Relaxed structures: Ti3Mo3Al2C4

The amount of Sn in Ti3Mo3Al2C4 was varied, by putting it in place of one Al atom (next to 6 Al and 6 Mo) in cells of 48 and 24 atoms. In each cell the atoms and the lattice relaxed.

Ti3Mo3Al2C4 (P3m1), relaxed in r2SCAN:
{"group": "P3m1", "cell": {"a": 3.012, "c": 18.634}, "sites": [["Al", "1a", 0, 0, 0.249], ["Al", "1a", 0, 0, 0.7495], ["C", "1b", "1/3", "2/3", 0.5676], ["C", "1b", "1/3", "2/3", 0.9313], ["C", "1c", "2/3", "1/3", 0.069], ["C", "1c", "2/3", "1/3", 0.4305], ["Mo", "1b", "1/3", "2/3", 0.1319], ["Mo", "1b", "1/3", "2/3", 0.3655], ["Mo", "1c", "2/3", "1/3", 0.6326], ["Ti", "1a", 0, 0, 0.002], ["Ti", "1a", 0, 0, 0.4994], ["Ti", "1c", "2/3", "1/3", 0.8716]]}

Sn substituting for Al (next to 6 Al and 6 Mo) in Ti3Mo3Al2C4 (P3m1), 12.5% Sn, relaxed in r2SCAN:
{"group": "P3m1", "cell": {"a": 6.043, "c": 18.685}, "sites": [["Al", "1a", 0, 0, 0.7493], ["Al", "3d", 0.0001, 0.5, 0.7493], ["Al", "3d", 0.0025, 0.5013, 0.2492], ["C", "1b", "1/3", "2/3", 0.0673], ["C", "1b", "1/3", "2/3", 0.4322], ["C", "1c", "2/3", "1/3", 0.5687], ["C", "1c", "2/3", "1/3", 0.9303], ["C", "3d", 0.1666, 0.3333, 0.5686], ["C", "3d", 0.1666, 0.3333, 0.9303], ["C", "3d", 0.3339, 0.1669, 0.0676], ["C", "3d", 0.334, 0.167, 0.432], ["Mo", "1b", "1/3", "2/3", 0.633], ["Mo", "1c", "2/3", "1/3", 0.1311], ["Mo", "1c", "2/3", "1/3", 0.3665], ["Mo", "3d", 0.1675, 0.3349, 0.3681], ["Mo", "3d", 0.1675, 0.335, 0.1296], ["Mo", "3d", 0.3334, 0.1667, 0.633], ["Sn", "1a", 0, 0, 0.249], ["Ti", "1a", 0, 0, 0.0007], ["Ti", "1a", 0, 0, 0.5008], ["Ti", "1b", "1/3", "2/3", 0.871], ["Ti", "3d", 0.3333, 0.1667, 0.8709], ["Ti", "3d", 0.5002, 0.0004, 0.5006], ["Ti", "3d", 0.5003, 0.0005, 0.0007]]}

Sn substituting for Al (next to 6 Al and 6 Mo) in Ti3Mo3Al2C4 (P3m1), 12.5% Sn, relaxed in PBE:
{"group": "P3m1", "cell": {"a": 6.067, "c": 18.712}, "sites": [["Al", "1a", 0, 0, 0.7494], ["Al", "3d", 0.0001, 0.5, 0.7494], ["Al", "3d", 0.002, 0.501, 0.2492], ["C", "1b", "1/3", "2/3", 0.0673], ["C", "1b", "1/3", "2/3", 0.4323], ["C", "1c", "2/3", "1/3", 0.5688], ["C", "1c", "2/3", "1/3", 0.9303], ["C", "3d", 0.1666, 0.3333, 0.5688], ["C", "3d", 0.1666, 0.3333, 0.9303], ["C", "3d", 0.3339, 0.1669, 0.0676], ["C", "3d", 0.3341, 0.167, 0.4319], ["Mo", "1b", "1/3", "2/3", 0.6326], ["Mo", "1c", "2/3", "1/3", 0.1306], ["Mo", "1c", "2/3", "1/3", 0.367], ["Mo", "3d", 0.1675, 0.335, 0.3685], ["Mo", "3d", 0.1675, 0.3351, 0.1292], ["Mo", "3d", 0.3334, 0.1667, 0.6326], ["Sn", "1a", 0, 0, 0.2491], ["Ti", "1a", 0, 0, 0.0006], ["Ti", "1a", 0, 0, 0.5008], ["Ti", "1b", "1/3", "2/3", 0.8712], ["Ti", "3d", "1/3", "1/6", 0.8711], ["Ti", "3d", 0.5002, 0.0004, 0.5007], ["Ti", "3d", 0.5003, 0.0005, 0.0006]]}

Sn substituting for Al (next to 6 Al and 6 Mo) in Ti3Mo3Al2C4 (P3m1), 25% Sn, relaxed in r2SCAN:
24
Lattice="3.0371 0 0 -1.5186 2.6302 0 0 0 37.3796" pbc="T T T"
C 1.519 0.877 1.165
Mo 0 1.753 2.309
Sn 0 0 4.661
Mo 0 1.753 7.002
C 1.519 0.877 8.176
Ti 0 0 9.456
C 0 1.753 10.728
Mo 1.519 0.877 11.916
Al 0 0 14.082
Ti 1.519 0.877 16.354
C 0 1.753 17.455
Ti 0 0 18.77
C 1.519 0.877 20.014
Mo 0 1.753 21.173
Al 0 0 23.344
Mo 0 1.753 25.501
C 1.519 0.877 26.697
Ti 0 0 27.978
C 0 1.753 29.246
Mo 1.519 0.877 30.443
Al 0 0 32.609
Ti 1.519 0.877 34.883
C 0 1.753 35.982
Ti 0 0 37.299

Sn substituting for Al (next to 6 Al and 6 Mo) in Ti3Mo3Al2C4 (P3m1), 25% Sn, relaxed in PBE:
24
Lattice="3.0496 0 0 -1.5248 2.641 0 0 0 37.4318" pbc="T T T"
C 1.525 0.88 1.159
Mo 0 1.761 2.295
Sn 0 0 4.669
Mo 0 1.761 7.029
C 1.525 0.88 8.194
Ti 0 0 9.478
C 0 1.761 10.752
Mo 1.525 0.88 11.931
Al 0 0 14.109
Ti 1.525 0.88 16.385
C 0 1.761 17.484
Ti 0 0 18.799
C 1.525 0.88 20.047
Mo 0 1.761 21.199
Al 0 0 23.378
Mo 0 1.761 25.544
C 1.525 0.88 26.731
Ti 0 0 28.015
C 0 1.761 29.286
Mo 1.525 0.88 30.471
Al 0 0 32.649
Ti 1.525 0.88 34.928
C 0 1.761 36.024
Ti 0 0 37.341
